Relaxed structures: HfZrO4

Biaxial strain was applied to HfZrO4 in the (001) plane. Positive strain is tensile. Indices refer to the conventional cell of the ordered crystal (P21/m). On the tetragonal axes of the simpler crystal in which Zr and Hf aren't told apart, (001) is of the type {100}. The atoms and the rest of the lattice relaxed, so that the only stress is the imposed one.

HfZrO4 (P21/m), -1.6% biaxial strain in the (001) plane, relaxed in PBEsol (VASP):
{"group": "P2_1/m", "cell": {"a": 5.071, "b": 3.513, "c": 7.229, "beta": 90.0}, "sites": [["Hf", "2e", 0.2509, 0.75, 0.124], ["O", "2e", 0.0383, 0.25, 0.6273], ["O", "2e", 0.0413, 0.25, 0.1227], ["O", "2e", 0.4553, 0.75, 0.3734], ["O", "2e", 0.4578, 0.75, 0.8766], ["Zr", "2e", 0.2522, 0.75, 0.626]]}

HfZrO4 (P21/m), -0.8% biaxial strain in the (001) plane, relaxed in PBEsol (VASP):
{"group": "P2_1/m", "cell": {"a": 5.112, "b": 3.542, "c": 7.183, "beta": 90.0}, "sites": [["Hf", "2e", 0.2499, 0.25, 0.124], ["O", "2e", 0.0423, 0.75, 0.6275], ["O", "2e", 0.0455, 0.75, 0.1225], ["O", "2e", 0.4533, 0.25, 0.3734], ["O", "2e", 0.4556, 0.25, 0.8766], ["Zr", "2e", 0.2517, 0.25, 0.626]]}

HfZrO4 (P21/m), +0.8% biaxial strain in the (001) plane, relaxed in PBEsol (VASP):
{"group": "P2_1/m", "cell": {"a": 5.195, "b": 3.599, "c": 7.093, "beta": 90.0}, "sites": [["Hf", "2e", 0.2475, 0.75, 0.1241], ["O", "2e", 0.0493, 0.25, 0.6279], ["O", "2e", 0.0529, 0.25, 0.1222], ["O", "2e", 0.4493, 0.75, 0.3734], ["O", "2e", 0.4511, 0.75, 0.8766], ["Zr", "2e", 0.2501, 0.75, 0.626]]}

HfZrO4 (P21/m), +1.6% biaxial strain in the (001) plane, relaxed in PBEsol (VASP):
{"group": "P2_1/m", "cell": {"a": 5.236, "b": 3.627, "c": 7.049, "beta": 90.01}, "sites": [["Hf", "2e", 0.246, 0.75, 0.1241], ["O", "2e", 0.0522, 0.25, 0.6281], ["O", "2e", 0.056, 0.25, 0.122], ["O", "2e", 0.4473, 0.75, 0.3733], ["O", "2e", 0.4487, 0.75, 0.8767], ["Zr", "2e", 0.2491, 0.75, 0.6259]]}

HfZrO4 (P21/m), +1.6% biaxial strain in the (001) plane, other dimensions held, relaxed in PBEsol (VASP):
{"group": "P2_1/m", "cell": {"a": 5.236, "b": 3.627, "c": 7.137, "beta": 90.0}, "sites": [["Hf", "2e", 0.247, 0.75, 0.124], ["O", "2e", 0.0536, 0.25, 0.6281], ["O", "2e", 0.057, 0.25, 0.122], ["O", "2e", 0.4448, 0.75, 0.3733], ["O", "2e", 0.4465, 0.75, 0.8767], ["Zr", "2e", 0.2501, 0.75, 0.6261]]}
